Relaxed structures: Ga4Al4Se7S

Hydrostatic pressure was applied to Ga4Al4Se7S. The atoms and the lattice relaxed at each pressure.

Ga4Al4Se7S (P3m1), at 1.5 GPa, relaxed in HSE06+D3 (VASP):
{"group": "P3m1", "cell": {"a": 3.694, "c": 31.701}, "sites": [["Al", "1a", 0, 0, 0.0388], ["Al", "1a", 0, 0, 0.5421], ["Al", "1a", 0, 0, 0.9582], ["Al", "1b", "1/3", "2/3", 0.2901], ["Ga", "1a", 0, 0, 0.4639], ["Ga", "1b", "1/3", "2/3", 0.2119], ["Ga", "1c", "2/3", "1/3", 0.7149], ["Ga", "1c", "2/3", "1/3", 0.7918], ["S", "1a", 0, 0, 0.8233], ["Se", "1a", 0, 0, 0.1746], ["Se", "1a", 0, 0, 0.3261], ["Se", "1a", 0, 0, 0.6778], ["Se", "1b", "1/3", "2/3", 0.4265], ["Se", "1b", "1/3", "2/3", 0.5782], ["Se", "1c", "2/3", "1/3", 0.0751], ["Se", "1c", "2/3", "1/3", 0.9218]]}

Ga4Al4Se7S (P3m1), at 1.5 GPa, relaxed in rVV10 (our DFT code):
{"group": "P3m1", "cell": {"a": 3.769, "c": 31.481}, "sites": [["Al", "1a", 0, 0, 0.0392], ["Al", "1a", 0, 0, 0.5428], ["Al", "1a", 0, 0, 0.9577], ["Al", "1b", "1/3", "2/3", 0.2905], ["Ga", "1a", 0, 0, 0.4636], ["Ga", "1b", "1/3", "2/3", 0.2112], ["Ga", "1c", "2/3", "1/3", 0.7145], ["Ga", "1c", "2/3", "1/3", 0.7927], ["S", "1a", 0, 0, 0.825], ["Se", "1a", 0, 0, 0.1728], ["Se", "1a", 0, 0, 0.3272], ["Se", "1a", 0, 0, 0.6763], ["Se", "1b", "1/3", "2/3", 0.4251], ["Se", "1b", "1/3", "2/3", 0.5796], ["Se", "1c", "2/3", "1/3", 0.0762], ["Se", "1c", "2/3", "1/3", 0.9206]]}

Ga4Al4Se7S (P3m1), at 1.5 GPa, relaxed in r2SCAN+D3(BJ) (our DFT code):
{"group": "P3m1", "cell": {"a": 3.697, "c": 31.456}, "sites": [["Al", "1a", 0, 0, 0.0389], ["Al", "1a", 0, 0, 0.5423], ["Al", "1a", 0, 0, 0.9577], ["Al", "1b", "1/3", "2/3", 0.2903], ["Ga", "1a", 0, 0, 0.4639], ["Ga", "1b", "1/3", "2/3", 0.2119], ["Ga", "1c", "2/3", "1/3", 0.7149], ["Ga", "1c", "2/3", "1/3", 0.7918], ["S", "1a", 0, 0, 0.8235], ["Se", "1a", 0, 0, 0.1743], ["Se", "1a", 0, 0, 0.3266], ["Se", "1a", 0, 0, 0.6776], ["Se", "1b", "1/3", "2/3", 0.4263], ["Se", "1b", "1/3", "2/3", 0.5786], ["Se", "1c", "2/3", "1/3", 0.0754], ["Se", "1c", "2/3", "1/3", 0.9209]]}

Ga4Al4Se7S (P3m1), at 3 GPa, relaxed in HSE06+D3 (VASP):
{"group": "P3m1", "cell": {"a": 3.665, "c": 31.036}, "sites": [["Al", "1a", 0, 0, 0.0394], ["Al", "1a", 0, 0, 0.5428], ["Al", "1a", 0, 0, 0.9576], ["Al", "1b", "1/3", "2/3", 0.2907], ["Ga", "1a", 0, 0, 0.4634], ["Ga", "1b", "1/3", "2/3", 0.2112], ["Ga", "1c", "2/3", "1/3", 0.7142], ["Ga", "1c", "2/3", "1/3", 0.7923], ["S", "1a", 0, 0, 0.8246], ["Se", "1a", 0, 0, 0.173], ["Se", "1a", 0, 0, 0.3277], ["Se", "1a", 0, 0, 0.6762], ["Se", "1b", "1/3", "2/3", 0.4251], ["Se", "1b", "1/3", "2/3", 0.5798], ["Se", "1c", "2/3", "1/3", 0.0766], ["Se", "1c", "2/3", "1/3", 0.9202]]}

Ga4Al4Se7S (P3m1), at 3 GPa, relaxed in rVV10 (our DFT code):
{"group": "P3m1", "cell": {"a": 3.738, "c": 30.98}, "sites": [["Al", "1a", 0, 0, 0.0397], ["Al", "1a", 0, 0, 0.5433], ["Al", "1a", 0, 0, 0.9573], ["Al", "1b", "1/3", "2/3", 0.2908], ["Ga", "1a", 0, 0, 0.4633], ["Ga", "1b", "1/3", "2/3", 0.2108], ["Ga", "1c", "2/3", "1/3", 0.7141], ["Ga", "1c", "2/3", "1/3", 0.793], ["S", "1a", 0, 0, 0.826], ["Se", "1a", 0, 0, 0.1716], ["Se", "1a", 0, 0, 0.3283], ["Se", "1a", 0, 0, 0.6752], ["Se", "1b", "1/3", "2/3", 0.424], ["Se", "1b", "1/3", "2/3", 0.5808], ["Se", "1c", "2/3", "1/3", 0.0774], ["Se", "1c", "2/3", "1/3", 0.9195]]}

Ga4Al4Se7S (P3m1), at 3 GPa, relaxed in r2SCAN+D3(BJ) (our DFT code):
{"group": "P3m1", "cell": {"a": 3.67, "c": 30.907}, "sites": [["Al", "1a", 0, 0, 0.0395], ["Al", "1a", 0, 0, 0.5428], ["Al", "1a", 0, 0, 0.9572], ["Al", "1b", "1/3", "2/3", 0.2907], ["Ga", "1a", 0, 0, 0.4635], ["Ga", "1b", "1/3", "2/3", 0.2114], ["Ga", "1c", "2/3", "1/3", 0.7144], ["Ga", "1c", "2/3", "1/3", 0.7922], ["S", "1a", 0, 0, 0.8246], ["Se", "1a", 0, 0, 0.1731], ["Se", "1a", 0, 0, 0.3278], ["Se", "1a", 0, 0, 0.6764], ["Se", "1b", "1/3", "2/3", 0.4251], ["Se", "1b", "1/3", "2/3", 0.5799], ["Se", "1c", "2/3", "1/3", 0.0767], ["Se", "1c", "2/3", "1/3", 0.9197]]}

Ga4Al4Se7S (P3m1), at 4.5 GPa, relaxed in HSE06+D3 (VASP):
{"group": "P3m1", "cell": {"a": 3.641, "c": 30.591}, "sites": [["Al", "1a", 0, 0, 0.0398], ["Al", "1a", 0, 0, 0.5432], ["Al", "1a", 0, 0, 0.9572], ["Al", "1b", "1/3", "2/3", 0.291], ["Ga", "1a", 0, 0, 0.4631], ["Ga", "1b", "1/3", "2/3", 0.2108], ["Ga", "1c", "2/3", "1/3", 0.7139], ["Ga", "1c", "2/3", "1/3", 0.7927], ["S", "1a", 0, 0, 0.8256], ["Se", "1a", 0, 0, 0.1719], ["Se", "1a", 0, 0, 0.3287], ["Se", "1a", 0, 0, 0.6752], ["Se", "1b", "1/3", "2/3", 0.4241], ["Se", "1b", "1/3", "2/3", 0.5809], ["Se", "1c", "2/3", "1/3", 0.0777], ["Se", "1c", "2/3", "1/3", 0.9192]]}

Ga4Al4Se7S (P3m1), at 4.5 GPa, relaxed in rVV10 (our DFT code):
{"group": "P3m1", "cell": {"a": 3.709, "c": 30.61}, "sites": [["Al", "1a", 0, 0, 0.0399], ["Al", "1a", 0, 0, 0.5435], ["Al", "1a", 0, 0, 0.9571], ["Al", "1b", "1/3", "2/3", 0.291], ["Ga", "1a", 0, 0, 0.463], ["Ga", "1b", "1/3", "2/3", 0.2106], ["Ga", "1c", "2/3", "1/3", 0.7138], ["Ga", "1c", "2/3", "1/3", 0.7932], ["S", "1a", 0, 0, 0.8267], ["Se", "1a", 0, 0, 0.1708], ["Se", "1a", 0, 0, 0.3291], ["Se", "1a", 0, 0, 0.6744], ["Se", "1b", "1/3", "2/3", 0.4232], ["Se", "1b", "1/3", "2/3", 0.5816], ["Se", "1c", "2/3", "1/3", 0.0782], ["Se", "1c", "2/3", "1/3", 0.9187]]}

Ga4Al4Se7S (P3m1), at 4.5 GPa, relaxed in r2SCAN+D3(BJ) (our DFT code):
{"group": "P3m1", "cell": {"a": 3.645, "c": 30.51}, "sites": [["Al", "1a", 0, 0, 0.0398], ["Al", "1a", 0, 0, 0.5432], ["Al", "1a", 0, 0, 0.9569], ["Al", "1b", "1/3", "2/3", 0.291], ["Ga", "1a", 0, 0, 0.4632], ["Ga", "1b", "1/3", "2/3", 0.211], ["Ga", "1c", "2/3", "1/3", 0.7141], ["Ga", "1c", "2/3", "1/3", 0.7925], ["S", "1a", 0, 0, 0.8254], ["Se", "1a", 0, 0, 0.1721], ["Se", "1a", 0, 0, 0.3287], ["Se", "1a", 0, 0, 0.6755], ["Se", "1b", "1/3", "2/3", 0.4242], ["Se", "1b", "1/3", "2/3", 0.5809], ["Se", "1c", "2/3", "1/3", 0.0777], ["Se", "1c", "2/3", "1/3", 0.9189]]}
